Relaxed structures: Cd8S3Se5

One point defect at a time was put into Cd8S3Se5: Cd vacancy (site 1 of 8); Cd vacancy (site 5 of 8); Se interstitial. The perfect cell has 48 atoms. Its lattice was held, and the atoms relaxed.

A neutral Cd vacancy (site 1 of 8) in Cd8S3Se5 (P3m1), 48-atom cell, spin-polarized, relaxed in r2SCAN:
{"group": "P31m", "cell": {"a": 7.4, "c": 27.86}, "sites": [["Cd", "1a", 0, 0, 0.3702], ["Cd", "1a", 0, 0, 0.6277], ["Cd", "1a", 0, 0, 0.8777], ["Cd", "2b", "1/3", "2/3", 0.1231], ["Cd", "2b", "1/3", "2/3", 0.3678], ["Cd", "2b", "1/3", "2/3", 0.6282], ["Cd", "2b", "1/3", "2/3", 0.8772], ["Cd", "3c", 0, 0.665, 0.4985], ["Cd", "3c", 0, 0.6668, 0.009], ["Cd", "3c", 0, 0.667, 0.7472], ["Cd", "3c", 0, 0.6832, 0.2497], ["S", "1a", 0, 0, 0.7194], ["S", "2b", "1/3", "2/3", 0.7197], ["S", "3c", 0, 0.6576, 0.098], ["S", "3c", 0, 0.6688, 0.3422], ["Se", "1a", 0, 0, 0.2087], ["Se", "1a", 0, 0, 0.4661], ["Se", "1a", 0, 0, 0.9725], ["Se", "2b", "1/3", "2/3", 0.2202], ["Se", "2b", "1/3", "2/3", 0.4644], ["Se", "2b", "1/3", "2/3", 0.972], ["Se", "3c", 0, 0.6662, 0.5942], ["Se", "3c", 0, 0.6671, 0.8429]]}

A neutral Cd vacancy (site 1 of 8) in Cd8S3Se5 (P3m1), 48-atom cell, spin-polarized, relaxed in PBEsol (doubtful):
{"group": "P31m", "cell": {"a": 7.331, "c": 27.646}, "sites": [["Cd", "1a", 0, 0, 0.3698], ["Cd", "1a", 0, 0, 0.6279], ["Cd", "1a", 0, 0, 0.8785], ["Cd", "2b", "1/3", "2/3", 0.1221], ["Cd", "2b", "1/3", "2/3", 0.3671], ["Cd", "2b", "1/3", "2/3", 0.6284], ["Cd", "2b", "1/3", "2/3", 0.8777], ["Cd", "3c", 0, 0.6648, 0.4984], ["Cd", "3c", 0, 0.6661, 0.0102], ["Cd", "3c", 0, 0.6671, 0.7475], ["Cd", "3c", 0, 0.6853, 0.2492], ["S", "1a", 0, 0, 0.7195], ["S", "2b", "1/3", "2/3", 0.7199], ["S", "3c", 0, 0.6621, 0.0989], ["S", "3c", 0, 0.669, 0.3416], ["Se", "1a", 0, 0, 0.2064], ["Se", "1a", 0, 0, 0.4658], ["Se", "1a", 0, 0, 0.9732], ["Se", "2b", "1/3", "2/3", 0.2196], ["Se", "2b", "1/3", "2/3", 0.4639], ["Se", "2b", "1/3", "2/3", 0.9725], ["Se", "3c", 0, 0.6661, 0.594], ["Se", "3c", 0, 0.6673, 0.8431]]}

A neutral Cd vacancy (site 5 of 8) in Cd8S3Se5 (P3m1), 48-atom cell, spin-polarized, relaxed in r2SCAN:
{"group": "P31m", "cell": {"a": 7.4, "c": 27.86}, "sites": [["Cd", "1a", 0, 0, 0.1233], ["Cd", "1a", 0, 0, 0.3719], ["Cd", "1a", 0, 0, 0.8737], ["Cd", "2b", "1/3", "2/3", 0.1231], ["Cd", "2b", "1/3", "2/3", 0.3738], ["Cd", "2b", "1/3", "2/3", 0.6248], ["Cd", "2b", "1/3", "2/3", 0.8729], ["Cd", "3c", 0, 0.6661, 0.2533], ["Cd", "3c", 0, 0.6662, 0.0034], ["Cd", "3c", 0, 0.6699, 0.5047], ["Cd", "3c", 0, 0.6707, 0.7421], ["S", "1a", 0, 0, 0.7172], ["S", "2b", "1/3", "2/3", 0.7177], ["S", "3c", 0, 0.6655, 0.3449], ["S", "3c", 0, 0.6667, 0.0952], ["Se", "1a", 0, 0, 0.2191], ["Se", "1a", 0, 0, 0.4671], ["Se", "1a", 0, 0, 0.9695], ["Se", "2b", "1/3", "2/3", 0.2188], ["Se", "2b", "1/3", "2/3", 0.4696], ["Se", "2b", "1/3", "2/3", 0.969], ["Se", "3c", 0, 0.6674, 0.8396], ["Se", "3c", 0, 0.6903, 0.5987]]}

A neutral Cd vacancy (site 5 of 8) in Cd8S3Se5 (P3m1), 48-atom cell, spin-polarized, relaxed in PBEsol (doubtful):
{"group": "P31m", "cell": {"a": 7.331, "c": 27.646}, "sites": [["Cd", "1a", 0, 0, 0.1235], ["Cd", "1a", 0, 0, 0.3721], ["Cd", "1a", 0, 0, 0.8732], ["Cd", "2b", "1/3", "2/3", 0.1232], ["Cd", "2b", "1/3", "2/3", 0.3739], ["Cd", "2b", "1/3", "2/3", 0.6248], ["Cd", "2b", "1/3", "2/3", 0.8732], ["Cd", "3c", 0, 0.666, 0.2536], ["Cd", "3c", 0, 0.6667, 0.0038], ["Cd", "3c", 0, 0.6694, 0.5054], ["Cd", "3c", 0, 0.6762, 0.7412], ["S", "1a", 0, 0, 0.7135], ["S", "2b", "1/3", "2/3", 0.7177], ["S", "3c", 0, 0.6655, 0.345], ["S", "3c", 0, 0.6668, 0.0953], ["Se", "1a", 0, 0, 0.2193], ["Se", "1a", 0, 0, 0.4672], ["Se", "1a", 0, 0, 0.9692], ["Se", "2b", "1/3", "2/3", 0.2189], ["Se", "2b", "1/3", "2/3", 0.4696], ["Se", "2b", "1/3", "2/3", 0.9692], ["Se", "3c", 0, 0.6667, 0.8393], ["Se", "3c", 0, 0.6954, 0.599]]}

A neutral Se interstitial in Cd8S3Se5 (P3m1), 48-atom cell, relaxed in r2SCAN:
49
Lattice="0 -7.3997 0 -6.4083 -3.6998 0 0 0 -27.8598" pbc="T T T"
Cd -6.405 -8.681 -27.789
Cd -4.26 -4.976 -27.83
Cd -2.133 -1.263 -27.822
S -4.25 -5.005 -25.294
S -2.117 -1.273 -25.286
S -6.392 -8.701 -25.243
Cd -6.395 -6.208 -24.572
Cd -4.228 -2.543 -24.582
Cd -2.132 -6.223 -24.512
Se -4.176 -2.638 -21.939
Se -0.011 -2.558 -21.927
Se -2.189 -6.263 -21.846
Cd -6.38 -8.795 -21.202
Cd -2.116 -1.333 -20.951
Cd -4.344 -5.056 -20.887
S -5.419 -8.565 -18.884
S -1.974 -1.162 -18.403
S -4.366 -4.97 -18.343
Cd -3.838 -2.658 -17.527
Cd -2.562 -6.395 -17.372
Se -0.558 -4.638 -17.318
Cd -0.012 -2.01 -17.122
Se -4.213 -2.443 -14.901
Se -2.328 -6.162 -14.716
Se -0.036 -2.252 -14.529
Cd -0.043 -4.895 -14.266
Cd -2.268 -8.563 -13.674
Cd -4.275 -4.762 -13.662
Se -0.017 -4.909 -11.462
Se -2.191 -8.591 -11.073
Se -4.286 -4.863 -11.064
Cd -0.027 -2.528 -10.364
Cd -4.406 -9.759 -10.256
Cd -2.064 -6.07 -10.312
S -2.131 -6.131 -7.771
S -0.017 -2.469 -7.809
S -4.312 -9.829 -7.732
Cd -2.139 -8.611 -7.086
Cd -4.297 -4.921 -7.088
Cd -0.025 -4.895 -6.986
Se -4.284 -4.942 -4.424
Se -0.006 -4.933 -4.354
Se -2.137 -1.243 -4.424
Cd -2.156 -6.181 -3.515
Cd -4.264 -2.482 -3.507
Cd -0.006 -2.456 -3.484
Se -2.124 -6.202 -0.87
Se -4.268 -2.503 -0.857
Se -6.405 -6.212 -0.842

A neutral Se interstitial in Cd8S3Se5 (P3m1), 48-atom cell, relaxed in PBEsol:
49
Lattice="0 -7.3309 0 -6.3487 -3.6654 0 0 0 -27.6459" pbc="T T T"
Cd -4.225 -4.938 -27.607
Cd -0.001 -4.944 -27.574
Cd -2.12 -1.259 -27.601
S -6.337 -8.627 -25.051
S -4.214 -4.964 -25.093
S -2.104 -1.267 -25.086
Cd -6.34 -6.159 -24.385
Cd -4.197 -2.524 -24.386
Cd -2.113 -6.17 -24.322
Se -4.151 -2.62 -21.763
Se -0.021 -2.554 -21.762
Se -2.175 -6.208 -21.677
Cd -6.329 -8.727 -20.999
Cd -2.101 -1.328 -20.795
Cd -4.318 -5.021 -20.728
S -5.347 -8.429 -18.724
S -1.964 -1.161 -18.272
S -4.341 -4.925 -18.21
Cd -3.813 -2.639 -17.4
Cd -2.55 -6.339 -17.258
Se -0.548 -4.614 -17.136
Cd -0.026 -1.993 -16.985
Se -4.152 -2.416 -14.792
Se -2.297 -6.096 -14.622
Se -0.014 -2.226 -14.414
Cd -0.025 -4.85 -14.168
Cd -2.227 -8.473 -13.574
Cd -4.214 -4.706 -13.552
Se -0.011 -4.851 -11.391
Se -2.164 -8.498 -10.993
Se -4.238 -4.806 -10.976
Cd -0.022 -2.495 -10.288
Cd -4.362 -9.652 -10.179
Cd -2.033 -6 -10.231
S -0.015 -2.44 -7.756
S -4.269 -9.73 -7.676
S -2.108 -6.068 -7.713
Cd -2.116 -8.525 -7.036
Cd -4.255 -4.869 -7.041
Cd -0.022 -4.842 -6.934
Se -4.247 -4.9 -4.399
Se -2.119 -1.235 -4.396
Se -0.008 -4.89 -4.322
Cd -2.14 -6.128 -3.488
Cd -4.226 -2.464 -3.48
Cd -0.008 -2.436 -3.455
Se -2.111 -6.153 -0.865
Se -4.233 -2.49 -0.853
Se -0.002 -2.496 -0.835
